Relaxed structures: Fe5Si3

In Fe5Si3, one Si atom in 12 was replaced by Nb or Rh. All runs used one cell of 32 atoms, in which the atoms and the lattice relaxed.

Nb substituting for Si in Fe5Si3 (P63/mcm), 1 in 12, spin-polarized, relaxed in r2SCAN (doubtful: the cells may differ in a second way, such as a distortion that only some of them made, so their differences needn't come from the stated change):
{"group": "Amm2", "cell": {"a": 9.374, "b": 11.839, "c": 6.727}, "sites": [["Fe", "2a", 0, 0, 0.1973], ["Fe", "2b", 0.5, 0, 0.2024], ["Fe", "4c", 0.2388, 0, 0.7719], ["Fe", "4d", 0, 0.1204, 0.8835], ["Fe", "4e", 0.5, 0.1225, 0.9046], ["Fe", "8f", 0.124, 0.1645, 0.4952], ["Fe", "8f", 0.2498, 0.1225, 0.1211], ["Fe", "8f", 0.3714, 0.1699, 0.4988], ["Nb", "2b", 0.5, 0, 0.609], ["Si", "2a", 0, 0, 0.5994], ["Si", "4c", 0.2511, 0, 0.3959], ["Si", "4d", 0, 0.2045, 0.1968], ["Si", "4e", 0.5, 0.2066, 0.2097], ["Si", "8f", 0.2472, 0.1969, 0.8017]]}

Nb substituting for Si in Fe5Si3 (P63/mcm), 1 in 12, spin-polarized, relaxed in PBEsol:
{"group": "Amm2", "cell": {"a": 9.302, "b": 11.532, "c": 6.666}, "sites": [["Fe", "2a", 0, 0, 0.2274], ["Fe", "2b", 0.5, 0, 0.2371], ["Fe", "4c", 0.2578, 0, 0.7653], ["Fe", "4d", 0, 0.1228, 0.8929], ["Fe", "4e", 0.5, 0.1199, 0.8796], ["Fe", "8f", 0.1282, 0.1723, 0.4968], ["Fe", "8f", 0.2532, 0.1198, 0.1195], ["Fe", "8f", 0.3763, 0.1669, 0.4985], ["Nb", "2a", 0, 0, 0.606], ["Si", "2b", 0.5, 0, 0.6033], ["Si", "4c", 0.2498, 0, 0.3948], ["Si", "4d", 0, 0.2, 0.2027], ["Si", "4e", 0.5, 0.1974, 0.1964], ["Si", "8f", 0.2528, 0.1966, 0.8009]]}

Rh substituting for Si in Fe5Si3 (P63/mcm), 1 in 12, spin-polarized, relaxed in r2SCAN (doubtful: the cells may differ in a second way, such as a distortion that only some of them made, so their differences needn't come from the stated change):
{"group": "Amm2", "cell": {"a": 9.323, "b": 11.896, "c": 6.713}, "sites": [["Fe", "2a", 0, 0, 0.1914], ["Fe", "2b", 0.5, 0, 0.2013], ["Fe", "4c", 0.241, 0, 0.7776], ["Fe", "4d", 0, 0.121, 0.8801], ["Fe", "4e", 0.5, 0.1192, 0.8932], ["Fe", "8f", 0.1247, 0.1636, 0.4948], ["Fe", "8f", 0.253, 0.1212, 0.1244], ["Fe", "8f", 0.3721, 0.1744, 0.5016], ["Rh", "2b", 0.5, 0, 0.5963], ["Si", "2a", 0, 0, 0.5974], ["Si", "4c", 0.2617, 0, 0.4039], ["Si", "4d", 0, 0.2036, 0.1953], ["Si", "4e", 0.5, 0.203, 0.2083], ["Si", "8f", 0.2448, 0.1971, 0.8034]]}

Rh substituting for Si in Fe5Si3 (P63/mcm), 1 in 12, spin-polarized, relaxed in PBEsol:
{"group": "Amm2", "cell": {"a": 9.238, "b": 11.632, "c": 6.654}, "sites": [["Fe", "2a", 0, 0, 0.2378], ["Fe", "2b", 0.5, 0, 0.2007], ["Fe", "4c", 0.247, 0, 0.771], ["Fe", "4d", 0, 0.12, 0.8781], ["Fe", "4e", 0.5, 0.1194, 0.8826], ["Fe", "8f", 0.125, 0.165, 0.5], ["Fe", "8f", 0.247, 0.1194, 0.1232], ["Fe", "8f", 0.3727, 0.1771, 0.5012], ["Rh", "2b", 0.5, 0, 0.582], ["Si", "2a", 0, 0, 0.6037], ["Si", "4c", 0.2594, 0, 0.4011], ["Si", "4d", 0, 0.1973, 0.1966], ["Si", "4e", 0.5, 0.198, 0.2028], ["Si", "8f", 0.2442, 0.1966, 0.8035]]}
